Relaxed structures: La3Pd2Ge2

In La3Pd2Ge2, a fraction x of the Pd atoms was replaced by Pt. Every composition used one cell of 14 atoms with 4 of these sites, and the atoms and the lattice relaxed.

La6Pd3PtGe4 (C2), relaxed in PBEsol:
{"group": "C2", "cell": {"a": 6.101, "b": 18.411, "c": 6.102, "beta": 92.14}, "sites": [["Ge", "4c", 0.2494, 0.6425, 0.7506], ["Ge", "4c", 0.2496, 0.8571, 0.2503], ["La", "2a", 0, 0.0009, 0], ["La", "2b", 0, 0.501, 0.5], ["La", "4c", 0.2494, 0.3177, 0.2499], ["La", "4c", 0.2497, 0.1821, 0.7498], ["Pd", "2a", 0, 0.4285, 0], ["Pd", "2a", 0, 0.571, 0], ["Pd", "2b", 0, 0.9287, 0.5], ["Pt", "2b", 0, 0.0712, 0.5]]}

La6Pd3PtGe4 (C2), relaxed in HSE06:
{"group": "C2", "cell": {"a": 6.211, "b": 18.513, "c": 6.212, "beta": 92.02}, "sites": [["Ge", "4c", 0.2492, 0.8567, 0.25], ["Ge", "4c", 0.2499, 0.1418, 0.2504], ["La", "2a", 0, 0.0011, 0], ["La", "2b", 0, 0.5015, 0.5], ["La", "4c", 0.2492, 0.6808, 0.2486], ["La", "4c", 0.2493, 0.3193, 0.2517], ["Pd", "2a", 0, 0.4269, 0], ["Pd", "2a", 0, 0.5713, 0], ["Pd", "2b", 0, 0.9289, 0.5], ["Pt", "2b", 0, 0.0732, 0.5]]}

La3PdPtGe2 (C2/c), relaxed in PBEsol:
{"group": "C2/c", "cell": {"a": 6.093, "b": 18.466, "c": 6.094, "beta": 91.7}, "sites": [["Ge", "8f", 0.2488, 0.1071, 0.0011], ["La", "4e", 0, 0.2499, 0.75], ["La", "8f", 0.2493, 0.4318, 0.4999], ["Pd", "4e", 0, 0.1795, 0.25], ["Pt", "4e", 0, 0.3215, 0.25]]}

La3PdPtGe2 (C2/c), relaxed in HSE06:
{"group": "C2/c", "cell": {"a": 6.191, "b": 18.604, "c": 6.194, "beta": 91.23}, "sites": [["Ge", "8f", 0.2491, 0.1074, 0.0001], ["La", "4e", 0, 0.2497, 0.75], ["La", "8f", 0.2497, 0.0698, 0.4974], ["Pd", "4e", 0, 0.1804, 0.25], ["Pt", "4e", 0, 0.3235, 0.25]]}

La6PdPt3Ge4 (C2), relaxed in PBEsol:
{"group": "C2", "cell": {"a": 6.089, "b": 18.511, "c": 6.089, "beta": 91.37}, "sites": [["Ge", "4c", 0.2492, 0.6429, 0.7508], ["Ge", "4c", 0.2495, 0.8568, 0.2504], ["La", "2a", 0, 0.0007, 0], ["La", "2b", 0, 0.5009, 0.5], ["La", "4c", 0.2494, 0.1813, 0.75], ["La", "4c", 0.25, 0.3184, 0.2501], ["Pd", "2b", 0, 0.9293, 0.5], ["Pt", "2a", 0, 0.4289, 0], ["Pt", "2a", 0, 0.5703, 0], ["Pt", "2b", 0, 0.0711, 0.5]]}

La6PdPt3Ge4 (C2), relaxed in HSE06:
{"group": "C2", "cell": {"a": 6.172, "b": 18.697, "c": 6.173, "beta": 90.94}, "sites": [["Ge", "4c", 0.2487, 0.6424, 0.7509], ["Ge", "4c", 0.2495, 0.3568, 0.7507], ["La", "2a", 0, 0.0009, 0], ["La", "2b", 0, 0.5011, 0.5], ["La", "4c", 0.2494, 0.8202, 0.7489], ["La", "4c", 0.2497, 0.1796, 0.7511], ["Pd", "2b", 0, 0.9295, 0.5], ["Pt", "2a", 0, 0.4284, 0], ["Pt", "2a", 0, 0.5698, 0], ["Pt", "2b", 0, 0.0722, 0.5]]}
